Relaxed structures: Mn4CoNi15

The amount of Cu in Mn4CoNi15 was varied, by putting it in place of one Mn atom (site 1 of 2) in cells of 40 and 20 atoms. In each cell the atoms and the lattice relaxed.

Cu substituting for Mn (site 1 of 2) in Mn4CoNi15 (P4/mmm), 12.5% Cu, spin-polarized, relaxed in r2SCAN:
{"group": "I4mm", "cell": {"a": 4.998, "c": 35.311}, "sites": [["Co", "2a", 0, 0, 0.0002], ["Co", "2a", 0, 0, 0.5015], ["Cu", "2a", 0, 0, 0.0985], ["Mn", "2a", 0, 0, 0.1997], ["Mn", "2a", 0, 0, 0.3001], ["Mn", "2a", 0, 0, 0.4007], ["Mn", "2a", 0, 0, 0.5995], ["Mn", "2a", 0, 0, 0.6987], ["Mn", "2a", 0, 0, 0.8002], ["Mn", "2a", 0, 0, 0.9008], ["Ni", "4b", 0, 0.5, 0.0004], ["Ni", "4b", 0, 0.5, 0.0988], ["Ni", "4b", 0, 0.5, 0.1991], ["Ni", "4b", 0, 0.5, 0.3003], ["Ni", "4b", 0, 0.5, 0.4016], ["Ni", "8c", 0.2479, 0.2479, 0.1486], ["Ni", "8c", 0.2496, 0.2496, 0.0486], ["Ni", "8c", 0.2497, 0.2497, 0.7497], ["Ni", "8c", 0.2497, 0.2497, 0.4524], ["Ni", "8c", 0.2499, 0.2499, 0.8507]]}

Cu substituting for Mn (site 1 of 2) in Mn4CoNi15 (P4/mmm), 12.5% Cu, spin-polarized, relaxed in PBEsol:
{"group": "I4mm", "cell": {"a": 4.94, "c": 35.026}, "sites": [["Co", "2a", 0, 0, 0.0002], ["Co", "2a", 0, 0, 0.501], ["Cu", "2a", 0, 0, 0.0991], ["Mn", "2a", 0, 0, 0.2], ["Mn", "2a", 0, 0, 0.2999], ["Mn", "2a", 0, 0, 0.4002], ["Mn", "2a", 0, 0, 0.6], ["Mn", "2a", 0, 0, 0.6991], ["Mn", "2a", 0, 0, 0.8], ["Mn", "2a", 0, 0, 0.9003], ["Ni", "4b", 0, 0.5, 0.0001], ["Ni", "4b", 0, 0.5, 0.0993], ["Ni", "4b", 0, 0.5, 0.1997], ["Ni", "4b", 0, 0.5, 0.3001], ["Ni", "4b", 0, 0.5, 0.4009], ["Ni", "8c", 0.2494, 0.2494, 0.1495], ["Ni", "8c", 0.2495, 0.2495, 0.5489], ["Ni", "8c", 0.2498, 0.2498, 0.7498], ["Ni", "8c", 0.2499, 0.2499, 0.4515], ["Ni", "8c", 0.25, 0.25, 0.3503]]}

Cu substituting for Mn (site 1 of 2) in Mn4CoNi15 (P4/mmm), 25% Cu, spin-polarized, relaxed in r2SCAN:
20
Lattice="3.5238 0 0 0 3.5238 0 0 0 17.6546" pbc="T T T"
Ni 1.762 1.762 0.028
Co 0 0 0.054
Ni 1.762 0 1.731
Ni 0 1.762 1.731
Cu 0 0 3.487
Ni 1.762 1.762 3.495
Ni 1.762 0 5.227
Ni 0 1.762 5.227
Mn 0 0 7.017
Ni 1.762 1.762 7.013
Ni 1.762 0 8.805
Ni 0 1.762 8.805
Mn 0 0 10.595
Ni 1.762 1.762 10.595
Ni 1.762 0 12.384
Ni 0 1.762 12.384
Mn 0 0 14.159
Ni 1.762 1.762 14.186
Ni 1.762 0 15.985
Ni 0 1.762 15.985

Cu substituting for Mn (site 1 of 2) in Mn4CoNi15 (P4/mmm), 25% Cu, spin-polarized, relaxed in PBEsol:
20
Lattice="3.4924 0 0 0 3.4924 0 0 0 17.4741" pbc="T T T"
Co 0 0 0.039
Ni 1.746 1.746 0.006
Ni 1.746 0 1.714
Ni 0 1.746 1.714
Cu 0 0 3.47
Ni 1.746 1.746 3.475
Ni 1.746 0 5.222
Ni 0 1.746 5.222
Mn 0 0 6.962
Ni 1.746 1.746 6.972
Ni 1.746 0 8.726
Ni 0 1.746 8.726
Mn 0 0 10.483
Ni 1.746 1.746 10.486
Ni 1.746 0 12.242
Ni 0 1.746 12.242
Mn 0 0 13.993
Ni 1.746 1.746 14.011
Ni 1.746 0 15.78
Ni 0 1.746 15.78
